Crystal record: Hf2Zr2Ta3NbSn4 (C2)

This crystal was modelled from HfZrNb2Sn2 (I4mm) by replacing 75% of the Nb by Ta in an ordered pattern.

How was it computed?
Structure relaxed by r2SCAN in our DFT code. Relaxed separately: PBEsol (our DFT code), the machine-learned potential PET-OMat-S and optPBE-vdW (VASP).

Computing times, on virtual CPUs of a shared AMD EPYC server
Method | k-points | One run
r2SCAN (our DFT code) | 6×5×6 | 2.9 min on 2 CPUs
PBEsol (our DFT code) | 6×5×6 | 3 min on 1 CPU
optPBE-vdW (VASP) | 6×5×6 | not given
r2SCAN+D3(BJ)-ATM (our DFT code) | 6×5×6 | 2.9 min on 1 CPU
PET-OMat-S | n/a | under 1 s on 1 CPU
PBEsol+DMFT (w2dynamics) | 6×6×6 | not given
One run is the wall time to compute the 12-atom cell from scratch, at fixed geometry with those k-points, plus any analysis of its bands, orbitals and charges, which differs between methods. DMFT's k-points and times are for primitive cells, which can have fewer atoms, and one run covers its bands and all the iterations of its loop.

optPBE-vdW is a nonlocal van der Waals functional whose exchange was fitted to molecular dimers. The density of states is a broadened average over interpolated bands, and can be 20% or more from the value at the Fermi level itself.

Where are the atoms?
The crystal is monoclinic (C2). Its primitive cell in extended XYZ format, in Å:
12
Lattice="4.0437 4.0645 0 4.0471 -4.0679 0 -2.0219 -2.0322 -7.6608" pbc="T T T"
Zr 2.023 2.031 -2.433
Zr 2.022 -2.032 -2.433
Ta 2.023 -0.001 -5.051
Ta 2.024 -4.067 -5.052
Ta 0.001 -2.033 -5.052
Nb 4.046 -2.035 -5.05
Sn 4.046 -0.004 -7.162
Sn 4.047 -4.066 -7.162
Sn 4.046 -0.001 -2.924
Sn 4.046 -4.068 -2.924
Hf 2.026 2.032 -7.628
Hf 2.02 -2.033 -7.628

What does the calculation predict?
Formation energy (eV/atom): r2SCAN gives −0.361, PBEsol gives −0.360, PET-OMat-S gives −0.304, optPBE-vdW gives −0.273
Volume per atom (Å³): r2SCAN gives 21.00, PBEsol gives 20.50, PET-OMat-S gives 21.23, optPBE-vdW gives 21.37
Bulk modulus (GPa): PET-OMat-S gives 129
Density of states within 0.4 eV of E_F (states/eV per atom): r2SCAN gives 0.51, PBEsol gives 0.57, optPBE-vdW gives 0.61

It has no band gap in r2SCAN. Dynamical mean-field theory (PBEsol+DMFT in w2dynamics; U = 3 eV and J = 0.48 eV on Nb d) describes the paramagnet at 600 K. Such results depend on U and J. The paramagnet is a Fermi liquid. It has a mass enhancement of 1.0 and no large unscreened d moment.

What is known of its stability?
At 0 K, r2SCAN finds a vibration that is very soft or unstable.